ZnCdC2N4 (R-3m)

ZnCdC2N4 was modelled from CdCN2 (R-3m) by making a 1 + 1 superlattice of Cd and Zn (0001) planes.

Method
The geometry is from r2SCAN (VASP, 520 eV cutoff) under symmetry constraints. Single-point runs followed with the hybrid HSE06 (our DFT code). Values from PBEsol (VASP) and the machine-learned potential PET-MAD-S 1.6 follow a separate relaxation.

Computing times, on virtual CPUs of a shared AMD EPYC server
Method | k-points | One run
r2SCAN (VASP) | 8×8×8 | not given
PBEsol (VASP) | 8×8×8 | not given
r2SCAN+D3(BJ) (VASP) | 8×8×8 | not given
HSE06 (our DFT code) | 5×5×5 | 47 s on 1 CPU
HSE03 (our DFT code) | 5×5×5 | 48 s on 1 CPU
PET-MAD-S 1.6 | n/a | under 1 s on 1 CPU
One run is the wall time to compute the 8-atom cell from scratch, at fixed geometry with those k-points, plus any analysis of its bands, orbitals and charges, which differs between methods.

The formation energy's elemental references include diamond-cubic C. Optical values are for the mean permittivity over polarisations, from direct transitions, broadened by 0.1 eV or more, and lack excitons, local fields and phonons. They have a k-mesh of their own (12×12×12), which can leave them a few per cent off. For HSE06 they come from the transitions of r2SCAN, all moved by the difference between the direct gaps, which can jump by a few tenths of an eV where that gap changes its k-point or its bands. The onset of absorption is not the band gap. In tests on known crystals, it was typically 23% too low in PBEsol and 8% too low in r2SCAN, but 9% too high with the hybrid HSE06. In tests on transparent crystals, the index at 589 nm was typically 11% too high in PBEsol and 6% too high in r2SCAN, and 3 or 4% off with the hybrid HSE06. In tests on known crystals, the index and extinction at 193 nm were typically 0.1 off, and at times 0.6. A method whose gap is too narrow can find absorption in a crystal that is really transparent at that wavelength.

Structure
Trigonal, R-3m (No. 166, hexagonal axes), with a = 3.390 Å, c = 28.783 Å
C 6c (0, 0, 0.2536)
N 6c (0, 0, 0.2964), 6c (0, 0, 0.2110)
Zn 3a (0, 0, 0)
Cd 3b (0, 0, 1/2)

Zn has 6 N at 2.23 Å; Cd has 6 N at 2.34 Å.

Properties
Property | r2SCAN | HSE06 | PBEsol | PET-MAD-S 1.6
Band gap (eV) | 2.68 | 3.51 | 2.13 | n/a
Formation energy (eV/atom) | −0.084 | n/a | 0.018 | −0.096
Volume per atom (Å³) | 11.94 | n/a | 11.78 | 11.81
Onset of strong absorption (10 per μm), in eV | 4.41 | 5.22 | 3.90 | n/a
Reflectance at 589 nm (%) | 14.2 | 12.5 | 16.9 | n/a
Refractive index at 589 nm | 2.21 | 2.10 | 2.40 | n/a
Extinction coefficient at 193 nm | 1.15 | 1.38 | 1.31 | n/a
Mean static permittivity | n/a | n/a | 15.8 | n/a

In r2SCAN the gap is direct in this ordered cell; the valence edge is mainly N p; the conduction edge is mainly C p, Zn s and Cd s.

Stability
At 0 K, PBEsol finds no imaginary vibration at the zone centre.